Mn3Fe2RuNi3Ga3 (Imm2)

Mn3Fe2RuNi3Ga3 was derived from MnRuNiGa (F-43m) by replacing 66.7% of the Ru by Fe in an ordered pattern.

Structure relaxed by r2SCAN in a DFT program. Relaxed separately: the hybrid HSE06 and PBEsol.

Computing times, on virtual CPUs of a shared AMD EPYC server
Method | k-points | One run
r2SCAN | 7×7×7 | 3.8 min on 2 CPUs
PBEsol | 7×7×7 | 4 min on 1 CPU
r2SCAN+rVV10 | 7×7×7 | 1.7 min on 2 CPUs
HSE06 | 7×7×7 | 2.6 min on 16 CPUs
PBEsol+DMFT (w2dynamics) | 8×8×8 | not given
One run is the wall time to compute the 12-atom cell from scratch, at fixed geometry with those k-points, plus any analysis of its bands, orbitals and charges, which differs between methods. DMFT's k-points and times are for primitive cells, which can have fewer atoms, and one run covers its bands and all the iterations of its loop.

r2SCAN tends to overstate a metal's moments. The formation energy's elemental references include antiferromagnetic fcc Mn. HSE06 tends to make a metal's bands too wide and its moments too large, so a GGA is often nearer to measurement. Bulk Mn3Fe2RuNi3Ga3 was computed with parallel spins. At its relaxed geometry under PBEsol, the lower of two antiparallel starts ends about 20 meV per magnetic atom higher, and no other order was tried.

The crystal is orthorhombic (Imm2). Its primitive cell in extended XYZ format, in Å:
12
Lattice="-2.8896 0 -2.8896 0 -5.7755 0 -2.885 2.8877 5.7746" pbc="T T T"
Mn -0.027 -5.748 0.027
Mn -2.887 -0.055 2.887
Mn -2.861 -2.861 -0.029
Ni -4.302 1.441 4.302
Ni -4.331 -1.438 1.442
Ni -1.471 -4.334 1.471
Ga -0.036 -2.923 0.036
Ga -2.887 -2.815 2.887
Ga -2.852 -0.036 -0.037
Fe -1.453 -4.328 -1.436
Fe -1.435 -1.44 1.435
Ru -4.331 1.435 1.442

Property | r2SCAN | HSE06 | PBEsol
Formation energy (eV/atom) | −0.223 | n/a | −0.188
Spin moment per atom (μB) | 1.03 | 1.49 | 1.00
Volume per atom (Å³) | 12.04 | n/a | 11.74
Bulk modulus (GPa) | n/a | n/a | 210

It has no band gap in r2SCAN, and the states at the Fermi level are mainly Fe d and Mn d. It has none in HSE06 either. Dynamical mean-field theory (PBEsol+DMFT in w2dynamics; U = 6.6 eV and J = 0.82 eV on Fe d; U = 6 eV and J = 0.76 eV on Mn d; U = 8.5 eV and J = 0.93 eV on Ni d; U = 4.7 eV and J = 0.62 eV on Ru d) describes the paramagnet at 600 K. Such results depend on U and J. The paramagnet is a bad metal, in which d electrons of Mn scatter too strongly to form quasiparticles, so it has no mass enhancement. It has unscreened d moments of up to 3.2 μB.

At 0 K, r2SCAN finds no imaginary vibration at the zone centre. Its r2SCAN energy of mixing from MnRuNiGa and MnFeNiGa in the F-43m structure is −3 meV/atom.